AgInTeSe (Pc)

AgInTeSe was built from AgInTe2 (I-42d) by replacing 50% of the Te by Se in an ordered pattern, then rearranging the Se and Te atoms into a pattern of space group P1.

How was it computed?
VASP relaxed the cell in HSE06, with PBE PAW potentials (Se, Ag, In_d, Te_GW), a 450 eV cutoff, Gaussian smearing of 0.02 eV, 25% exact exchange screened at 0.2 1/Å, and energies, forces and stresses corrected to twice the k-points along each axis by r2SCAN's change. A copy was also relaxed with r2SCAN (VASP).

Computing times, on virtual CPUs of a shared Intel Xeon server
Method | k-points | One run
HSE06 (VASP) | 2×2×2 | 11 min on 16 CPUs
r2SCAN (VASP) | 4×4×3 | 4.5 min on 6 CPUs
HSE03 (VASP) | 2×2×2 | 4.1 min on 16 CPUs
One run is the wall time to compute the 16-atom cell from scratch, at fixed geometry with those k-points, plus any analysis of its bands, orbitals and charges, which differs between methods. Semilocal runs correct the energies, forces and stresses of HSE06 (VASP) for a coarse k-mesh, and a single run's time leaves them out.

Spin-orbit coupling is left out of the properties listed below, though the crystal holds Te. The HSE06 k-mesh is coarse, which can put its gap about 0.05 eV off.

Where are the atoms?
The crystal is monoclinic (Pc). Its primitive cell in fractional coordinates:
a, b, c = 7.641, 7.639, 8.985 Å; α, β, γ = 90°, 90°, 71.98°
Ag 0.4896 0.0229 0.252
Ag 0.0106 0.4806 0.7474
Ag 0.9896 0.0229 0.998
Ag 0.5106 0.4806 0.5026
In 0.9999 0.4901 0.2479
In 0.4996 0.008 0.7525
In 0.4999 0.4901 0.0021
In 0.9996 0.0079 0.4975
Se 0.3642 0.3862 0.2448
Se 0.8845 0.3682 0.4921
Se 0.3845 0.3682 0.7579
Se 0.8642 0.3862 0.0052
Te 0.8808 0.8689 0.7506
Te 0.3707 0.8752 0.0035
Te 0.8707 0.8752 0.2465
Te 0.3808 0.8689 0.4994

What does the calculation predict?
Property | HSE06 | r2SCAN
Band gap (eV) | 0.66 | 0.15
Formation energy (eV/atom) | −0.472 | −0.437
Volume per atom (Å³) | 31.17 | 31.00

In HSE06 the valence edge is mainly Te p. PBEsol in the program VASP disagrees on the formation energy, giving −0.280 eV/atom.

What is known of its stability?
At 0 K, the machine-learned potential MACE-MPA-0 finds no imaginary vibration in a supercell of 64 atoms. In HSE06 another ordering, of space group Cc, lies 9 meV/atom lower.